Relaxed structures: InSb

In InSb, one In atom in 12 (site 1 of 2) was replaced by Mg, Ga or Pb. All runs used one cell of 24 atoms, in which the atoms and the lattice relaxed.

Mg substituting for In (site 1 of 2) in InSb (Cmcm), 1 in 12, relaxed in PBEsol:
24
Lattice="6.0156 0 0 0 -6.1516 0 -3.0078 3.0758 -17.4684" pbc="T T T"
Sb 3.008 -2.491 -16.205
Sb 0 0.585 -16.152
In 0 -2.486 -15.958
In 3.008 0.585 -15.987
Sb 0 -3.327 -13.094
In 3.008 -3.345 -13.118
In 0 -0.27 -13.085
Sb 3.008 -0.252 -13.108
In 0 -2.491 -10.215
In 3.008 0.59 -10.244
Sb 3.008 -2.491 -10.051
Sb 0 0.585 -9.998
Sb 3.008 -3.706 -7.384
Sb 0 -0.691 -7.33
In 3.008 -0.628 -7.182
In 0 -3.776 -7.14
Sb 0 -2.652 -4.367
In 3.008 -2.661 -4.367
Mg 0 0.414 -4.367
Sb 3.008 0.4 -4.367
In 0 -3.776 -1.595
In 3.008 -0.628 -1.553
Sb 3.008 -3.706 -1.351
Sb 0 -0.691 -1.404

Ga substituting for In (site 1 of 2) in InSb (Cmcm), 1 in 12, relaxed in PBEsol:
24
Lattice="6.0047 0 0 0 -6.1267 0 -3.0024 3.0634 -17.541" pbc="T T T"
Sb 3.002 -2.5 -16.277
Sb 0 0.592 -16.199
In 0 -2.465 -16.013
In 3.002 0.571 -16.032
In 3.002 -3.355 -13.19
Sb 0 -3.345 -13.154
Sb 3.002 -0.282 -13.157
In 0 -0.291 -13.121
In 0 -2.492 -10.28
In 3.002 0.599 -10.299
Sb 3.002 -2.472 -10.113
Sb 0 0.563 -10.035
Sb 3.002 -3.654 -7.43
Sb 0 -0.622 -7.326
In 0 -3.714 -7.192
In 3.002 -0.592 -7.219
Sb 0 -2.728 -4.385
In 3.002 -2.702 -4.385
Ga 0 0.359 -4.385
Sb 3.002 0.354 -4.385
In 0 -3.714 -1.579
In 3.002 -0.592 -1.552
Sb 0 -0.622 -1.444
Sb 3.002 -3.654 -1.341

Pb substituting for In (site 1 of 2) in InSb (Cmcm), 1 in 12, relaxed in PBEsol:
24
Lattice="6.0526 0 0 0 -6.1703 0 -3.0263 3.0852 -17.6716" pbc="T T T"
Sb 3.026 -2.451 -16.289
Sb 0 0.626 -16.321
In 0 -2.46 -16.13
In 3.026 0.629 -16.104
Sb 0 -3.38 -13.262
In 0 -0.319 -13.269
In 3.026 -3.404 -13.238
Sb 3.026 -0.295 -13.245
In 0 -2.457 -10.403
In 3.026 0.625 -10.377
Sb 3.026 -2.459 -10.187
Sb 0 0.635 -10.218
Sb 0 -0.598 -7.557
Sb 3.026 -3.664 -7.518
In 0 -3.673 -7.329
In 3.026 -0.58 -7.322
Sb 0 -2.873 -4.418
In 3.026 -2.851 -4.418
Pb 0 0.224 -4.418
Sb 3.026 0.218 -4.418
In 0 -3.673 -1.507
In 3.026 -0.58 -1.513
Sb 3.026 -3.664 -1.318
Sb 0 -0.598 -1.279
